Relaxed structures: Mn3Zn2Al

In Mn3Zn2Al, every Al atom was replaced by Ga, In or Tl. Each began in the structure of Mn3Zn2Al, and the atoms and the lattice relaxed within its symmetry.

Mn3Zn2In (P4/mmm), held on the lattice of Mn3Zn2Al, spin-polarized, relaxed in PBE (VASP):
{"group": "P4/mmm", "cell": {"a": 2.749, "c": 10.681}, "sites": [["In", "1d", 0.5, 0.5, 0.5], ["Mn", "1a", 0, 0, 0], ["Mn", "2g", 0, 0, 0.3126], ["Zn", "2h", 0.5, 0.5, 0.1568]]}
